Co3ZnMn8O16 (P-4m2)

The starting structure is that of Co3ZnFe8O16 (P-4m2), with Fe replaced by Mn.

VASP relaxed the atoms and the lattice in PBE+U, with PBE PAW potentials (O, Mn_pv, Co, Zn), a 520 eV cutoff, Gaussian smearing of 0.05 eV, U = 3.9 eV on Mn d, U = 3.32 eV on Co d and 4×4×3 k-points along the computed cell's own vectors. r2SCAN was run once at that geometry, with no U, from the same starting spins. The spins are collinear and spin–orbit coupling is left out, so no moment has an orbital part. An atom's moment is the part within a sphere round it, so the atoms' moments needn't add up to the cell's. In a test, such moments on V to Ni lay typically 0.2 to 0.4 μB from measured ordered moments. In a test, a search of spin orders like the one below ended with antiparallel spins for three in four known antiferromagnets, and with parallel ones for seven in eight ferromagnets.

Computing times, on virtual CPUs of a shared Intel Xeon server
Method | k-points | Work | Runs | Total CPU time
PBE+U (VASP) | 4×4×3 | 1 cell of 28 atoms, relaxed | 14 | 19 h
r2SCAN (VASP) | 4×4×3 | 1 cell of 28 atoms, fixed geometry | 1 | 3.1 h
A total includes any relaxation, mostly from another method's geometry, and further runs for band edges, spin states, other properties or references, whose cells and meshes can differ.

A machine-learned potential finds that the relaxed structure, once disturbed, distorts and gains about 28 meV per atom or more. In a metal, r2SCAN tends to overstate moments. The PBE+U formation energy is against the pure elements, each relaxed by the same method but with no U on Mn or Co. It includes the fitted corrections of Wang et al. (2021) that the Materials Project uses: −0.687 eV for each O, −1.668 eV for each Mn and −1.638 eV for each Co. In a test on known compounds, such values lay typically 0.05 eV per atom from measured enthalpies, and over 0.18 in one case of ten. It doesn't show whether the crystal is stable against other compounds.

The crystal is tetragonal (P-4m2). Its 28-atom cell in fractional coordinates:
a, b, c = 6.218, 6.218, 8.069 Å; α, β, γ = 90°, 90°, 90°
O 0.5 0.2674 0.6132
O 0 0.7674 0.1132
O 0.2674 0.5 0.3868
O 0.7674 0 0.8868
O 0.7326 0.5 0.3868
O 0.2326 0 0.8868
O 0.5 0.7326 0.6132
O 0 0.2326 0.1132
O 0.5 0.2317 0.1373
O 0 0.7326 0.6366
O 0.7326 0 0.3634
O 0.2317 0.5 0.8627
O 0.2674 0 0.3634
O 0.7683 0.5 0.8627
O 0.5 0.7683 0.1373
O 0 0.2674 0.6366
Mn 0.5 0.7501 0.3753
Mn 0 0.2499 0.875
Mn 0.2499 0 0.125
Mn 0.7501 0.5 0.6247
Mn 0.7501 0 0.125
Mn 0.2499 0.5 0.6247
Mn 0.5 0.2499 0.3753
Mn 0 0.7501 0.875
Co 0 0 0.5
Co 0.5 0 0.7502
Co 0 0.5 0.2498
Zn 0.5 0.5 0

Spin moments in μB, in the same order of atoms:
PBE+U: 0.09 0.09 −0.02 −0.02 −0.02 −0.02 0.09 0.09 0.06 0.02 −0.08 −0.05 −0.08 −0.05 0.06 0.02 −3.85 −3.85 3.87 3.87 3.87 3.87 −3.85 −3.85 −2.69 2.69 2.69 0.00
r2SCAN: 0.11 0.11 0.00 0.00 0.00 0.00 0.11 0.11 0.06 0.01 −0.10 −0.06 −0.10 −0.06 0.06 0.01 −3.72 −3.72 3.74 3.73 3.74 3.73 −3.72 −3.72 −2.63 2.63 2.63 0.00

Property | Method and value
Net spin moment of the 28-atom cell | PBE+U gives 3.01 μB, r2SCAN gives 2.99 μB
Formation energy | PBE+U gives −1.857 eV/atom
Volume | PBE+U gives 11.14 Å³ per atom

In PBE+U the state given has antiparallel spins that don't cancel, and no gap or one of under 0.1 eV. Its spins started with sizes of 5 μB on Mn and 4 μB on Co. The crystal was first relaxed from a start with parallel spins, and two other patterns of signs were then tried at that geometry. The lower lay 52 meV per atom of Co or Mn below the first state, so it was relaxed in its turn and is the one given. The first had parallel spins, with a net moment of 41.00 μB for this cell. An order that wasn't tried may lie lower. The relaxation kept the symmetry of the atoms and their starting spins. Any distortions of under 0.02 Å were then averaged out.